Relaxed structures: C26H17F2NO4

Hydrostatic pressure was applied to C26H17F2NO4. The atoms and the lattice relaxed at each pressure.

C26H17F2NO4 (P-1), at 2 GPa, relaxed in rVV10:
{"group": "P-1", "cell": {"a": 8.871, "b": 9.028, "c": 11.81, "alpha": 76.65, "beta": 76.0, "gamma": 75.97}, "sites": [["C", "2i", 0.0644, 0.9563, 0.313], ["C", "2i", 0.0859, 0.216, 0.7403], ["C", "2i", 0.0864, 0.6206, 0.8397], ["C", "2i", 0.0927, 0.7037, 0.2333], ["C", "2i", 0.1034, 0.0611, 0.6996], ["C", "2i", 0.1347, 0.8099, 0.3901], ["C", "2i", 0.1516, 0.68, 0.348], ["C", "2i", 0.1592, 0.9609, 0.1868], ["C", "2i", 0.1704, 0.8248, 0.1414], ["C", "2i", 0.1741, 0.3148, 0.6365], ["C", "2i", 0.2056, 0.6904, 0.975], ["C", "2i", 0.222, 0.0839, 0.1162], ["C", "2i", 0.223, 0.0698, 0.5841], ["C", "2i", 0.2308, 0.8205, 0.0219], ["C", "2i", 0.2926, 0.3022, 0.3383], ["C", "2i", 0.3011, 0.0766, 0.9972], ["C", "2i", 0.3044, 0.9444, 0.9476], ["C", "2i", 0.3466, 0.2798, 0.4437], ["C", "2i", 0.3681, 0.3754, 0.2312], ["C", "2i", 0.3789, 0.1971, 0.9265], ["C", "2i", 0.3894, 0.9384, 0.8297], ["C", "2i", 0.4387, 0.5887, 0.6671], ["C", "2i", 0.461, 0.1866, 0.8124], ["C", "2i", 0.4675, 0.0552, 0.7641], ["C", "2i", 0.4826, 0.3353, 0.438], ["C", "2i", 0.4984, 0.5678, 0.7698], ["F", "2i", 0.1532, 0.2582, 0.3455], ["F", "2i", 0.4661, 0.6811, 0.4598], ["H", "2i", 0.0233, 0.4059, 0.1007], ["H", "2i", 0.0549, 0.0617, 0.3466], ["H", "2i", 0.0673, 0.6702, 0.7498], ["H", "2i", 0.106, 0.5956, 0.2025], ["H", "2i", 0.1385, 0.201, 0.8184], ["H", "2i", 0.148, 0.9596, 0.7618], ["H", "2i", 0.1683, 0.8138, 0.4718], ["H", "2i", 0.1779, 0.5149, 0.8403], ["H", "2i", 0.197, 0.5653, 0.3942], ["H", "2i", 0.2145, 0.1874, 0.1512], ["H", "2i", 0.3207, 0.3953, 0.1515], ["H", "2i", 0.3363, 0.5445, 0.6649], ["H", "2i", 0.3743, 0.2966, 0.9658], ["H", "2i", 0.394, 0.8393, 0.7908], ["H", "2i", 0.4402, 0.5066, 0.8532], ["H", "2i", 0.4647, 0.954, 0.3253], ["H", "2i", 0.4762, 0.723, 0.2404], ["N", "2i", 0.256, 0.2203, 0.5531], ["O", "2i", 0.136, 0.7402, 0.8792], ["O", "2i", 0.1729, 0.4534, 0.622], ["O", "2i", 0.2332, 0.552, 0.0199], ["O", "2i", 0.2849, 0.9684, 0.5251]]}

C26H17F2NO4 (P-1), at 2 GPa, relaxed in r2SCAN+D3(BJ):
{"group": "P-1", "cell": {"a": 8.757, "b": 9.105, "c": 11.782, "alpha": 76.59, "beta": 75.56, "gamma": 75.47}, "sites": [["C", "2i", 0.0664, 0.9514, 0.3121], ["C", "2i", 0.0876, 0.2125, 0.7424], ["C", "2i", 0.0919, 0.6226, 0.8399], ["C", "2i", 0.0922, 0.7051, 0.2303], ["C", "2i", 0.1036, 0.062, 0.7], ["C", "2i", 0.1362, 0.8051, 0.3878], ["C", "2i", 0.1517, 0.6784, 0.3446], ["C", "2i", 0.1609, 0.9571, 0.1856], ["C", "2i", 0.172, 0.8239, 0.1391], ["C", "2i", 0.1777, 0.3102, 0.6397], ["C", "2i", 0.2113, 0.6915, 0.9726], ["C", "2i", 0.2224, 0.0792, 0.1158], ["C", "2i", 0.2227, 0.0714, 0.5836], ["C", "2i", 0.2339, 0.8204, 0.0197], ["C", "2i", 0.2852, 0.2975, 0.3408], ["C", "2i", 0.3013, 0.0736, 0.9964], ["C", "2i", 0.3063, 0.9436, 0.946], ["C", "2i", 0.3431, 0.2796, 0.4435], ["C", "2i", 0.3555, 0.3714, 0.2322], ["C", "2i", 0.3772, 0.1939, 0.9259], ["C", "2i", 0.3918, 0.9392, 0.8278], ["C", "2i", 0.4514, 0.5807, 0.6727], ["C", "2i", 0.4593, 0.1853, 0.8114], ["C", "2i", 0.4681, 0.0557, 0.7625], ["C", "2i", 0.4767, 0.3407, 0.4338], ["C", "2i", 0.4857, 0.4353, 0.227], ["F", "2i", 0.1493, 0.2483, 0.3515], ["F", "2i", 0.4682, 0.6731, 0.4677], ["H", "2i", 0.0194, 0.4014, 0.1003], ["H", "2i", 0.0578, 0.0542, 0.3466], ["H", "2i", 0.0733, 0.6695, 0.75], ["H", "2i", 0.1041, 0.5996, 0.1986], ["H", "2i", 0.1406, 0.1951, 0.8202], ["H", "2i", 0.1486, 0.96, 0.7603], ["H", "2i", 0.1703, 0.8068, 0.4693], ["H", "2i", 0.1835, 0.5172, 0.8415], ["H", "2i", 0.1967, 0.5639, 0.3894], ["H", "2i", 0.2142, 0.1804, 0.1518], ["H", "2i", 0.3058, 0.3861, 0.1547], ["H", "2i", 0.3519, 0.5305, 0.6734], ["H", "2i", 0.3713, 0.2916, 0.9659], ["H", "2i", 0.398, 0.8417, 0.7883], ["H", "2i", 0.4618, 0.5017, 0.8573], ["H", "2i", 0.4638, 0.9521, 0.3271], ["H", "2i", 0.4792, 0.7246, 0.2413], ["N", "2i", 0.2569, 0.2189, 0.5541], ["O", "2i", 0.142, 0.7397, 0.8777], ["O", "2i", 0.1797, 0.4452, 0.6274], ["O", "2i", 0.2409, 0.556, 0.0177], ["O", "2i", 0.2817, 0.9732, 0.5229]]}

C26H17F2NO4 (P-1), at 4 GPa, relaxed in rVV10:
{"group": "P-1", "cell": {"a": 8.628, "b": 8.965, "c": 11.524, "alpha": 77.2, "beta": 75.57, "gamma": 75.5}, "sites": [["C", "2i", 0.0603, 0.952, 0.3172], ["C", "2i", 0.0765, 0.6167, 0.8377], ["C", "2i", 0.0909, 0.6997, 0.2317], ["C", "2i", 0.0926, 0.2164, 0.7434], ["C", "2i", 0.1108, 0.0608, 0.7007], ["C", "2i", 0.1286, 0.8037, 0.396], ["C", "2i", 0.147, 0.6738, 0.3508], ["C", "2i", 0.1607, 0.9564, 0.1885], ["C", "2i", 0.1731, 0.8205, 0.1398], ["C", "2i", 0.1855, 0.3133, 0.6377], ["C", "2i", 0.2093, 0.6878, 0.9679], ["C", "2i", 0.2229, 0.0807, 0.1175], ["C", "2i", 0.2355, 0.8174, 0.0169], ["C", "2i", 0.2379, 0.0653, 0.5847], ["C", "2i", 0.2875, 0.2936, 0.3384], ["C", "2i", 0.3046, 0.0745, 0.9952], ["C", "2i", 0.3102, 0.9419, 0.9426], ["C", "2i", 0.3472, 0.3722, 0.2257], ["C", "2i", 0.3563, 0.2769, 0.4387], ["C", "2i", 0.3829, 0.1964, 0.9241], ["C", "2i", 0.3985, 0.9363, 0.8216], ["C", "2i", 0.4498, 0.5694, 0.6878], ["C", "2i", 0.4686, 0.1859, 0.807], ["C", "2i", 0.4765, 0.4448, 0.2143], ["C", "2i", 0.4779, 0.0537, 0.7559], ["C", "2i", 0.4894, 0.346, 0.423], ["F", "2i", 0.1478, 0.2387, 0.3576], ["F", "2i", 0.4475, 0.6634, 0.4788], ["H", "2i", 0.039, 0.4013, 0.1006], ["H", "2i", 0.0485, 0.0573, 0.3534], ["H", "2i", 0.061, 0.6599, 0.7444], ["H", "2i", 0.1051, 0.5917, 0.1985], ["H", "2i", 0.1439, 0.2011, 0.8244], ["H", "2i", 0.1506, 0.9579, 0.765], ["H", "2i", 0.1604, 0.8062, 0.4808], ["H", "2i", 0.1666, 0.5069, 0.8435], ["H", "2i", 0.1907, 0.5577, 0.3979], ["H", "2i", 0.2134, 0.184, 0.1551], ["H", "2i", 0.29, 0.385, 0.1499], ["H", "2i", 0.3509, 0.5125, 0.6928], ["H", "2i", 0.3761, 0.2965, 0.9655], ["H", "2i", 0.4028, 0.8376, 0.78], ["H", "2i", 0.4517, 0.9548, 0.336], ["H", "2i", 0.467, 0.7237, 0.2464], ["H", "2i", 0.4809, 0.4867, 0.8729], ["N", "2i", 0.2742, 0.2151, 0.5539], ["O", "2i", 0.1314, 0.7378, 0.8738], ["O", "2i", 0.1823, 0.4533, 0.6205], ["O", "2i", 0.2419, 0.5485, 0.0116], ["O", "2i", 0.3006, 0.9616, 0.5243]]}

C26H17F2NO4 (P-1), at 4 GPa, relaxed in r2SCAN+D3(BJ):
{"group": "P-1", "cell": {"a": 8.558, "b": 8.954, "c": 11.5, "alpha": 77.15, "beta": 75.5, "gamma": 75.24}, "sites": [["C", "2i", 0.061, 0.9507, 0.3164], ["C", "2i", 0.0806, 0.6172, 0.8389], ["C", "2i", 0.0909, 0.7005, 0.2306], ["C", "2i", 0.0929, 0.2148, 0.744], ["C", "2i", 0.1106, 0.0609, 0.701], ["C", "2i", 0.1295, 0.8025, 0.3944], ["C", "2i", 0.1476, 0.6736, 0.3491], ["C", "2i", 0.1606, 0.9556, 0.1881], ["C", "2i", 0.1734, 0.8205, 0.1393], ["C", "2i", 0.1852, 0.3115, 0.6386], ["C", "2i", 0.2117, 0.6881, 0.968], ["C", "2i", 0.2226, 0.0794, 0.1177], ["C", "2i", 0.2363, 0.8177, 0.0168], ["C", "2i", 0.2365, 0.066, 0.5846], ["C", "2i", 0.2853, 0.2928, 0.3396], ["C", "2i", 0.304, 0.0739, 0.9957], ["C", "2i", 0.31, 0.9422, 0.9429], ["C", "2i", 0.3449, 0.3712, 0.2273], ["C", "2i", 0.3538, 0.2769, 0.4395], ["C", "2i", 0.382, 0.1955, 0.925], ["C", "2i", 0.3981, 0.937, 0.8221], ["C", "2i", 0.4529, 0.5695, 0.6864], ["C", "2i", 0.4671, 0.1857, 0.8081], ["C", "2i", 0.4737, 0.4442, 0.216], ["C", "2i", 0.4767, 0.0543, 0.7568], ["C", "2i", 0.4865, 0.3462, 0.424], ["F", "2i", 0.1479, 0.2372, 0.3582], ["F", "2i", 0.4512, 0.6628, 0.479], ["H", "2i", 0.0349, 0.4009, 0.0995], ["H", "2i", 0.0491, 0.0554, 0.3527], ["H", "2i", 0.0645, 0.6598, 0.7462], ["H", "2i", 0.1045, 0.5932, 0.1973], ["H", "2i", 0.1453, 0.1991, 0.8241], ["H", "2i", 0.1512, 0.9581, 0.7645], ["H", "2i", 0.1614, 0.8042, 0.479], ["H", "2i", 0.171, 0.5076, 0.8445], ["H", "2i", 0.1916, 0.5577, 0.3955], ["H", "2i", 0.2133, 0.1818, 0.1556], ["H", "2i", 0.2874, 0.3837, 0.1519], ["H", "2i", 0.3545, 0.5124, 0.6912], ["H", "2i", 0.3754, 0.2944, 0.9668], ["H", "2i", 0.4031, 0.8389, 0.7805], ["H", "2i", 0.4528, 0.9538, 0.3348], ["H", "2i", 0.4685, 0.7243, 0.2449], ["H", "2i", 0.484, 0.4874, 0.8707], ["N", "2i", 0.2721, 0.2148, 0.5541], ["O", "2i", 0.1357, 0.7368, 0.8741], ["O", "2i", 0.1826, 0.4501, 0.6223], ["O", "2i", 0.2445, 0.5503, 0.0123], ["O", "2i", 0.2981, 0.9637, 0.524]]}

C26H17F2NO4 (P-1), at 6 GPa, relaxed in rVV10:
{"group": "P-1", "cell": {"a": 8.498, "b": 8.864, "c": 11.334, "alpha": 77.5, "beta": 75.6, "gamma": 75.32}, "sites": [["C", "2i", 0.0572, 0.9503, 0.3203], ["C", "2i", 0.07, 0.6141, 0.8363], ["C", "2i", 0.0904, 0.6959, 0.2318], ["C", "2i", 0.0955, 0.2189, 0.7445], ["C", "2i", 0.1145, 0.0614, 0.7014], ["C", "2i", 0.1248, 0.8005, 0.4005], ["C", "2i", 0.1448, 0.6694, 0.3536], ["C", "2i", 0.1604, 0.9547, 0.1903], ["C", "2i", 0.1739, 0.8177, 0.1399], ["C", "2i", 0.19, 0.315, 0.6371], ["C", "2i", 0.2092, 0.6861, 0.9645], ["C", "2i", 0.2225, 0.0806, 0.1192], ["C", "2i", 0.2368, 0.8156, 0.0149], ["C", "2i", 0.2455, 0.0631, 0.5854], ["C", "2i", 0.2886, 0.2907, 0.3377], ["C", "2i", 0.3058, 0.0748, 0.9952], ["C", "2i", 0.3123, 0.9412, 0.9408], ["C", "2i", 0.3425, 0.3711, 0.2228], ["C", "2i", 0.3634, 0.2756, 0.4365], ["C", "2i", 0.3856, 0.1976, 0.9241], ["C", "2i", 0.4025, 0.9352, 0.8182], ["C", "2i", 0.4493, 0.5637, 0.6956], ["C", "2i", 0.4711, 0.4487, 0.2079], ["C", "2i", 0.4736, 0.1865, 0.8055], ["C", "2i", 0.4838, 0.053, 0.7528], ["C", "2i", 0.4959, 0.3492, 0.4176], ["F", "2i", 0.1481, 0.2325, 0.3615], ["F", "2i", 0.4376, 0.6575, 0.4846], ["H", "2i", 0.0431, 0.0567, 0.358], ["H", "2i", 0.0466, 0.4008, 0.0993], ["H", "2i", 0.0533, 0.6549, 0.7417], ["H", "2i", 0.1056, 0.5869, 0.1973], ["H", "2i", 0.1463, 0.2044, 0.8271], ["H", "2i", 0.1515, 0.9576, 0.7674], ["H", "2i", 0.1552, 0.8027, 0.4875], ["H", "2i", 0.1596, 0.5018, 0.8435], ["H", "2i", 0.1881, 0.5521, 0.4016], ["H", "2i", 0.2119, 0.1844, 0.1583], ["H", "2i", 0.2812, 0.3822, 0.1481], ["H", "2i", 0.3509, 0.5031, 0.7033], ["H", "2i", 0.3782, 0.2985, 0.9668], ["H", "2i", 0.4057, 0.8364, 0.7751], ["H", "2i", 0.4442, 0.9556, 0.3403], ["H", "2i", 0.4601, 0.7232, 0.2481], ["H", "2i", 0.4922, 0.4802, 0.8808], ["N", "2i", 0.2837, 0.2133, 0.5542], ["O", "2i", 0.1296, 0.7366, 0.8695], ["O", "2i", 0.1842, 0.4571, 0.6169], ["O", "2i", 0.2413, 0.5454, 0.0085], ["O", "2i", 0.3087, 0.9567, 0.5249]]}

C26H17F2NO4 (P-1), at 6 GPa, relaxed in r2SCAN+D3(BJ):
{"group": "P-1", "cell": {"a": 8.428, "b": 8.847, "c": 11.304, "alpha": 77.48, "beta": 75.55, "gamma": 75.08}, "sites": [["C", "2i", 0.057, 0.9495, 0.3196], ["C", "2i", 0.0727, 0.6137, 0.8382], ["C", "2i", 0.0898, 0.6968, 0.2306], ["C", "2i", 0.0966, 0.2174, 0.7449], ["C", "2i", 0.1153, 0.0611, 0.7017], ["C", "2i", 0.1252, 0.7996, 0.3989], ["C", "2i", 0.145, 0.6694, 0.3519], ["C", "2i", 0.1598, 0.9542, 0.1898], ["C", "2i", 0.1737, 0.818, 0.1393], ["C", "2i", 0.1905, 0.3133, 0.6377], ["C", "2i", 0.2113, 0.6862, 0.9644], ["C", "2i", 0.2218, 0.0797, 0.1193], ["C", "2i", 0.2371, 0.8162, 0.0147], ["C", "2i", 0.2453, 0.0633, 0.5853], ["C", "2i", 0.2863, 0.2898, 0.3387], ["C", "2i", 0.3054, 0.0744, 0.9956], ["C", "2i", 0.3121, 0.9416, 0.941], ["C", "2i", 0.3395, 0.3706, 0.2242], ["C", "2i", 0.3613, 0.2754, 0.4369], ["C", "2i", 0.3849, 0.197, 0.9251], ["C", "2i", 0.4024, 0.9358, 0.8187], ["C", "2i", 0.4525, 0.5636, 0.6948], ["C", "2i", 0.4676, 0.4484, 0.2092], ["C", "2i", 0.4727, 0.1862, 0.8067], ["C", "2i", 0.4833, 0.0535, 0.7539], ["C", "2i", 0.4932, 0.3494, 0.4182], ["F", "2i", 0.1482, 0.2311, 0.3621], ["F", "2i", 0.4407, 0.6574, 0.4853], ["H", "2i", 0.0428, 0.0553, 0.3573], ["H", "2i", 0.0438, 0.4009, 0.0971], ["H", "2i", 0.0548, 0.6537, 0.7443], ["H", "2i", 0.1044, 0.5886, 0.196], ["H", "2i", 0.1485, 0.2023, 0.8267], ["H", "2i", 0.1531, 0.9573, 0.767], ["H", "2i", 0.1561, 0.8009, 0.4855], ["H", "2i", 0.163, 0.5018, 0.845], ["H", "2i", 0.189, 0.5522, 0.399], ["H", "2i", 0.2115, 0.1827, 0.1588], ["H", "2i", 0.2774, 0.3815, 0.1501], ["H", "2i", 0.3546, 0.5027, 0.7024], ["H", "2i", 0.3779, 0.2969, 0.9682], ["H", "2i", 0.4065, 0.8373, 0.7756], ["H", "2i", 0.4443, 0.9549, 0.3389], ["H", "2i", 0.4607, 0.724, 0.2464], ["H", "2i", 0.4964, 0.4804, 0.8791], ["N", "2i", 0.2825, 0.2128, 0.5542], ["O", "2i", 0.132, 0.7352, 0.8702], ["O", "2i", 0.1851, 0.454, 0.6184], ["O", "2i", 0.245, 0.547, 0.0088], ["O", "2i", 0.3075, 0.9582, 0.5246]]}
